Relaxed structures: C16H22O8

Hydrostatic pressure was applied to C16H22O8. The atoms and the lattice relaxed at each pressure.

C16H22O8 (P-1), at 1 GPa, relaxed in rVV10 (VASP) (doubtful: two programs disagree under rVV10):
{"group": "P-1", "cell": {"a": 6.358, "b": 7.39, "c": 9.008, "alpha": 97.55, "beta": 95.25, "gamma": 110.97}, "sites": [["C", "2i", 0.0047, 0.0389, 0.0794], ["C", "2i", 0.173, 0.0513, 0.1883], ["C", "2i", 0.1866, 0.137, 0.3479], ["C", "2i", 0.1889, 0.9008, 0.881], ["C", "2i", 0.2376, 0.4248, 0.8788], ["C", "2i", 0.3054, 0.6648, 0.3649], ["C", "2i", 0.3198, 0.6337, 0.8508], ["C", "2i", 0.4399, 0.2589, 0.5845], ["H", "2i", 0.0856, 0.3307, 0.7986], ["H", "2i", 0.1959, 0.4188, 0.9939], ["H", "2i", 0.2127, 0.5407, 0.4188], ["H", "2i", 0.2393, 0.7814, 0.3922], ["H", "2i", 0.2687, 0.6136, 0.2418], ["H", "2i", 0.3112, 0.0038, 0.162], ["H", "2i", 0.346, 0.142, 0.6438], ["H", "2i", 0.3468, 0.6473, 0.7336], ["H", "2i", 0.3698, 0.3637, 0.8656], ["H", "2i", 0.3702, 0.3751, 0.5976], ["H", "2i", 0.4748, 0.7289, 0.9278], ["O", "2i", 0.0347, 0.1744, 0.4051], ["O", "2i", 0.1392, 0.7092, 0.8826], ["O", "2i", 0.3718, 0.0193, 0.8603], ["O", "2i", 0.3968, 0.1732, 0.4228]]}

C16H22O8 (P-1), at 1 GPa, relaxed in HSE06+D3(BJ) (our DFT code):
{"group": "P-1", "cell": {"a": 6.422, "b": 7.435, "c": 9.029, "alpha": 97.76, "beta": 95.87, "gamma": 109.96}, "sites": [["C", "2i", 0.0065, 0.0398, 0.0791], ["C", "2i", 0.1754, 0.0553, 0.1856], ["C", "2i", 0.184, 0.8994, 0.8815], ["C", "2i", 0.1898, 0.1408, 0.3448], ["C", "2i", 0.2343, 0.4327, 0.8778], ["C", "2i", 0.3119, 0.6387, 0.853], ["C", "2i", 0.319, 0.6721, 0.3687], ["C", "2i", 0.4326, 0.2557, 0.5782], ["H", "2i", 0.086, 0.3413, 0.7971], ["H", "2i", 0.1942, 0.4248, 0.9915], ["H", "2i", 0.228, 0.5511, 0.421], ["H", "2i", 0.2537, 0.7878, 0.3949], ["H", "2i", 0.2846, 0.6223, 0.2465], ["H", "2i", 0.3125, 0.0097, 0.159], ["H", "2i", 0.3391, 0.6519, 0.7372], ["H", "2i", 0.341, 0.142, 0.6368], ["H", "2i", 0.365, 0.3718, 0.5928], ["H", "2i", 0.3653, 0.3729, 0.8642], ["H", "2i", 0.4647, 0.7295, 0.9298], ["O", "2i", 0.0417, 0.1779, 0.3991], ["O", "2i", 0.1385, 0.7137, 0.8838], ["O", "2i", 0.3589, 0.0125, 0.8604], ["O", "2i", 0.3919, 0.1746, 0.42]]}

C16H22O8 (P-1), at 2 GPa, relaxed in r2SCAN+D3(BJ) (our DFT code) (doubtful: two programs disagree under rVV10):
{"group": "P-1", "cell": {"a": 6.302, "b": 7.296, "c": 8.86, "alpha": 96.44, "beta": 96.0, "gamma": 111.17}, "sites": [["C", "2i", 0.0053, 0.0397, 0.0794], ["C", "2i", 0.1754, 0.054, 0.1902], ["C", "2i", 0.1887, 0.9, 0.8827], ["C", "2i", 0.1889, 0.1422, 0.3497], ["C", "2i", 0.2416, 0.4252, 0.8772], ["C", "2i", 0.3079, 0.6683, 0.3567], ["C", "2i", 0.319, 0.6369, 0.851], ["C", "2i", 0.4392, 0.2693, 0.5864], ["H", "2i", 0.092, 0.3295, 0.7943], ["H", "2i", 0.1979, 0.4136, 0.9922], ["H", "2i", 0.2029, 0.5474, 0.4109], ["H", "2i", 0.255, 0.7936, 0.3804], ["H", "2i", 0.273, 0.6178, 0.2329], ["H", "2i", 0.3139, 0.0064, 0.1655], ["H", "2i", 0.3334, 0.1572, 0.6469], ["H", "2i", 0.3414, 0.6548, 0.7326], ["H", "2i", 0.3787, 0.3698, 0.8661], ["H", "2i", 0.3824, 0.3941, 0.5938], ["H", "2i", 0.4768, 0.7314, 0.9272], ["O", "2i", 0.0364, 0.1784, 0.4041], ["O", "2i", 0.14, 0.7091, 0.8864], ["O", "2i", 0.37, 0.0184, 0.8601], ["O", "2i", 0.3983, 0.1811, 0.4266]]}

C16H22O8 (P-1), at 2 GPa, relaxed in rVV10 (our DFT code) (doubtful: two programs disagree under rVV10):
{"group": "P-1", "cell": {"a": 6.303, "b": 7.335, "c": 8.911, "alpha": 97.29, "beta": 95.19, "gamma": 111.29}, "sites": [["C", "2i", 0.0046, 0.0391, 0.0799], ["C", "2i", 0.1726, 0.05, 0.1901], ["C", "2i", 0.1873, 0.1376, 0.3506], ["C", "2i", 0.1901, 0.9002, 0.8807], ["C", "2i", 0.2407, 0.4236, 0.8807], ["C", "2i", 0.2984, 0.6622, 0.3628], ["C", "2i", 0.3209, 0.6328, 0.8497], ["C", "2i", 0.4447, 0.2633, 0.5869], ["H", "2i", 0.0858, 0.3268, 0.8018], ["H", "2i", 0.2018, 0.4194, 0.998], ["H", "2i", 0.2028, 0.5376, 0.4178], ["H", "2i", 0.2346, 0.7812, 0.3902], ["H", "2i", 0.2605, 0.6105, 0.2385], ["H", "2i", 0.3109, 0.0009, 0.1639], ["H", "2i", 0.3448, 0.6446, 0.7304], ["H", "2i", 0.3482, 0.1475, 0.6486], ["H", "2i", 0.3743, 0.3631, 0.8668], ["H", "2i", 0.3776, 0.3823, 0.5985], ["H", "2i", 0.4788, 0.7305, 0.9252], ["O", "2i", 0.0353, 0.1756, 0.4083], ["O", "2i", 0.1393, 0.7074, 0.8826], ["O", "2i", 0.3744, 0.0197, 0.8595], ["O", "2i", 0.3995, 0.1744, 0.4251]]}

C16H22O8 (P-1), at 3 GPa, relaxed in r2SCAN+D3(BJ) (our DFT code):
{"group": "P-1", "cell": {"a": 6.222, "b": 7.245, "c": 8.752, "alpha": 95.91, "beta": 95.69, "gamma": 111.87}, "sites": [["C", "2i", 0.0039, 0.0393, 0.0798], ["C", "2i", 0.1725, 0.0512, 0.1928], ["C", "2i", 0.1856, 0.141, 0.3529], ["C", "2i", 0.1923, 0.9005, 0.8829], ["C", "2i", 0.2445, 0.4237, 0.879], ["C", "2i", 0.3021, 0.6645, 0.3544], ["C", "2i", 0.3217, 0.6363, 0.8494], ["C", "2i", 0.4414, 0.2734, 0.5895], ["H", "2i", 0.0918, 0.3255, 0.7972], ["H", "2i", 0.1936, 0.5439, 0.4115], ["H", "2i", 0.2019, 0.4133, 0.9961], ["H", "2i", 0.2518, 0.7921, 0.3769], ["H", "2i", 0.2653, 0.6118, 0.2298], ["H", "2i", 0.3117, 0.002, 0.1691], ["H", "2i", 0.3326, 0.1625, 0.6533], ["H", "2i", 0.3408, 0.6533, 0.7289], ["H", "2i", 0.3837, 0.3695, 0.8676], ["H", "2i", 0.3864, 0.4, 0.5941], ["H", "2i", 0.4832, 0.7332, 0.9238], ["O", "2i", 0.0316, 0.1783, 0.4075], ["O", "2i", 0.1413, 0.7078, 0.8872], ["O", "2i", 0.3774, 0.0212, 0.8598], ["O", "2i", 0.3978, 0.1805, 0.4298]]}

C16H22O8 (P-1), at 3 GPa, relaxed in rVV10 (our DFT code):
{"group": "P-1", "cell": {"a": 6.239, "b": 7.291, "c": 8.786, "alpha": 96.81, "beta": 95.0, "gamma": 111.9}, "sites": [["C", "2i", 0.0037, 0.0389, 0.0806], ["C", "2i", 0.1708, 0.0476, 0.1928], ["C", "2i", 0.1868, 0.1372, 0.3546], ["C", "2i", 0.1921, 0.8999, 0.8804], ["C", "2i", 0.2451, 0.4226, 0.8824], ["C", "2i", 0.2886, 0.6588, 0.3602], ["C", "2i", 0.323, 0.6324, 0.8475], ["C", "2i", 0.4516, 0.2707, 0.5904], ["H", "2i", 0.0894, 0.3218, 0.8034], ["H", "2i", 0.188, 0.5358, 0.4184], ["H", "2i", 0.2058, 0.4193, 0.0014], ["H", "2i", 0.2308, 0.7822, 0.3867], ["H", "2i", 0.2477, 0.6046, 0.2349], ["H", "2i", 0.3088, 0.9964, 0.167], ["H", "2i", 0.3424, 0.6428, 0.7257], ["H", "2i", 0.3506, 0.1587, 0.6567], ["H", "2i", 0.3828, 0.3654, 0.8699], ["H", "2i", 0.3902, 0.3939, 0.598], ["H", "2i", 0.4845, 0.733, 0.921], ["O", "2i", 0.0348, 0.1778, 0.4128], ["O", "2i", 0.1397, 0.7057, 0.8829], ["O", "2i", 0.3796, 0.0214, 0.8587], ["O", "2i", 0.4016, 0.1746, 0.4288]]}

C16H22O8 (P-1), at 3 GPa, relaxed in HSE06+D3(BJ) (our DFT code):
{"group": "P-1", "cell": {"a": 6.24, "b": 7.269, "c": 8.774, "alpha": 96.87, "beta": 95.37, "gamma": 111.29}, "sites": [["C", "2i", 0.005, 0.0397, 0.0805], ["C", "2i", 0.1738, 0.0518, 0.1909], ["C", "2i", 0.1886, 0.1411, 0.3524], ["C", "2i", 0.1899, 0.899, 0.8807], ["C", "2i", 0.2414, 0.4252, 0.881], ["C", "2i", 0.3009, 0.6645, 0.3599], ["C", "2i", 0.3188, 0.6351, 0.8502], ["C", "2i", 0.4433, 0.2688, 0.587], ["H", "2i", 0.0877, 0.3277, 0.801], ["H", "2i", 0.1987, 0.5433, 0.4165], ["H", "2i", 0.2013, 0.4188, 0.9986], ["H", "2i", 0.2444, 0.7883, 0.3849], ["H", "2i", 0.2634, 0.6115, 0.2352], ["H", "2i", 0.3128, 0.003, 0.1653], ["H", "2i", 0.3415, 0.1574, 0.6512], ["H", "2i", 0.342, 0.6475, 0.7301], ["H", "2i", 0.3777, 0.3676, 0.8679], ["H", "2i", 0.3836, 0.3925, 0.5964], ["H", "2i", 0.4786, 0.7317, 0.9251], ["O", "2i", 0.037, 0.1796, 0.4081], ["O", "2i", 0.1406, 0.7086, 0.884], ["O", "2i", 0.3726, 0.0174, 0.8583], ["O", "2i", 0.3979, 0.1785, 0.4275]]}
